Relaxed structures: InScO3

In InScO3, every In atom was replaced by Y or Bi. Each began in the structure of InScO3, and the atoms and the lattice relaxed within its symmetry.

YScO3 (P3m1), held on the lattice of InScO3, relaxed in PBEsol (VASP):
{"group": "P3m1", "cell": {"a": 3.371, "c": 5.949}, "sites": [["O", "1a", 0, 0, 0.3739], ["O", "1b", "1/3", "2/3", 0.9981], ["O", "1c", "2/3", "1/3", 0.6652], ["Sc", "1a", 0, 0, 0.7369], ["Y", "1c", "2/3", "1/3", 0.2259]]}
